Ti2CrSi2 (P4/mbm)

This crystal was modelled from Hf2CrSi2 (P4/mbm) by replacing Hf by Ti.

We optimised the atoms and lattice with plane-wave PBEsol, keeping the symmetry. For comparison we relaxed it with the hybrid HSE06, the machine-learned potential SevenNet-0 and r2SCAN.

Computing times, on virtual CPUs of a shared Intel Xeon server
Method | k-points | One run
PBEsol | 5×5×8 | 34 s on 1 CPU
r2SCAN | 5×5×8 | 50 s on 1 CPU
HSE06 | 5×5×8 | 2 min on 4 CPUs
SevenNet-0 | n/a | under 1 s on 1 CPU
PBEsol+DMFT (w2dynamics) | 10×6×6 | not given
One run is the wall time to compute the 10-atom cell from scratch, at fixed geometry with those k-points, plus any analysis of its bands, orbitals and charges, which differs between methods. DMFT's k-points and times are for primitive cells, which can have fewer atoms, and one run covers its bands and all the iterations of its loop.

PBEsol: This metal's shear constants change too much with the k-mesh or smearing to give. The properties listed below are for a state with no moment on Cr. HSE06 tends to make a metal's bands too wide and its moments too large, so a GGA is often nearer to measurement. The density of states is a broadened average over interpolated bands, and can be 20% or more from the value at the Fermi level itself.

The crystal is tetragonal (P4/mbm). Its primitive cell in extended XYZ format, in Å:
10
Lattice="6.2642 0 0 0 6.2642 0 0 0 3.5117" pbc="T T T"
Si 2.297 5.429 1.756
Si 3.968 0.836 1.756
Si 0.836 2.297 1.756
Si 5.429 3.968 1.756
Cr 0 0 1.756
Cr 3.132 3.132 1.756
Ti 1.069 4.201 0
Ti 5.195 2.063 0
Ti 2.063 1.069 0
Ti 4.201 5.195 0

Property | Method and value
Formation energy (eV/atom) | PBEsol gives −0.681, HSE06 gives −0.483, SevenNet-0 gives −0.706, r2SCAN gives −0.596
Volume per atom (Å³) | PBEsol gives 13.78, HSE06 gives 13.83, SevenNet-0 gives 14.23, r2SCAN gives 14.01
Bulk modulus (GPa) | PBEsol gives 176, SevenNet-0 gives 168
Density of states within 0.4 eV of E_F (states/eV per atom) | PBEsol gives 0.61, HSE06 gives 0.33, r2SCAN gives 0.52

It has no band gap in PBEsol, and the states at the Fermi level are mainly Cr d and Ti d. It has none in HSE06 either. Dynamical mean-field theory (PBEsol+DMFT in w2dynamics; U = 4.5 eV and J = 0.7 eV on Cr d; U = 3.7 eV and J = 0.57 eV on Ti d) describes the paramagnet at 600 K. Such results depend on U and J. The paramagnet is a Fermi liquid. It has a mass enhancement of 1.3 and no large unscreened d moment.

At 0 K, PBEsol finds no imaginary vibration at the zone centre, though r2SCAN finds it unstable against strain.